Relaxed structures: Hf2NbN3

Films of Hf2NbN3 with (001) faces were cut to different thicknesses. Each has the bulk's composition, and bare surfaces. The in-plane lattice was held at the bulk's, and all atoms relaxed.

Hf2NbN3 (Cmcm), relaxed in PBEsol (VASP):
{"group": "Cmcm", "cell": {"a": 4.458, "b": 13.371, "c": 4.453}, "sites": [["Hf", "4c", 0, 0.253, 0.25], ["Hf", "4c", 0, 0.4202, 0.75], ["N", "4c", 0, 0.0868, 0.25], ["N", "4c", 0, 0.2518, 0.75], ["N", "4c", 0, 0.4167, 0.25], ["Nb", "4c", 0, 0.0805, 0.75]]}

The (001) surface of Hf2NbN3 (Cmcm), 4.5 Å film, relaxed in PBEsol (VASP):
12
Lattice="4.4575 0 0 -2.2288 6.6856 0 0 0 15.2265" pbc="T T F"
N 0 0.004 6.359
Hf 2.229 0.08 6.51
Hf 2.229 4.472 6.521
N 2.229 2.265 6.552
N 0 4.516 6.581
Nb 0 2.227 6.667
Nb 0 0.095 8.559
N 2.229 4.492 8.646
N 2.229 0.057 8.675
Hf 2.229 2.242 8.717
Hf 0 4.536 8.706
N 0 2.318 8.868

The (001) surface of Hf2NbN3 (Cmcm), 6.7 Å film, relaxed in PBEsol (VASP):
18
Lattice="4.4575 0 0 -2.2288 6.6856 0 0 0 17.4531" pbc="T T F"
N 0 0.031 6.39
N 2.229 2.27 6.39
N 0 4.516 6.424
Hf 2.229 0.089 6.616
Hf 2.229 4.462 6.609
Nb 0 2.258 6.724
Nb 0 0.017 8.727
N 2.229 0.06 8.727
N 0 2.285 8.727
Hf 2.229 2.255 8.727
N 2.229 4.48 8.727
Hf 0 4.552 8.727
Nb 0 2.258 10.729
Hf 2.229 0.089 10.837
Hf 2.229 4.462 10.844
N 0 4.516 11.029
N 0 0.031 11.063
N 2.229 2.27 11.063

The (001) surface of Hf2NbN3 (Cmcm), 8.9 Å film, relaxed in PBEsol (VASP):
24
Lattice="4.4575 0 0 -2.2288 6.6856 0 0 0 19.6796" pbc="T T F"
N 2.229 6.634 6.291
N 2.229 2.225 6.425
N 0 4.449 6.48
Hf 2.229 0.029 6.564
Hf 2.229 4.431 6.576
Nb 0 2.129 6.677
Nb 0 0.091 8.575
N 2.229 0.017 8.695
Hf 2.229 2.217 8.74
N 2.229 4.474 8.681
N 0 2.283 8.824
Hf 0 4.485 8.75
N 0 0.039 10.855
Hf 2.229 0.105 10.94
Hf 2.229 4.522 10.929
N 2.229 2.304 10.985
N 0 4.534 10.999
Nb 0 2.231 11.105
Nb 0 0.193 13.003
Hf 2.229 2.293 13.116
Hf 0 4.577 13.104
N 2.229 4.558 13.2
N 2.229 0.097 13.255
N 0 2.374 13.389
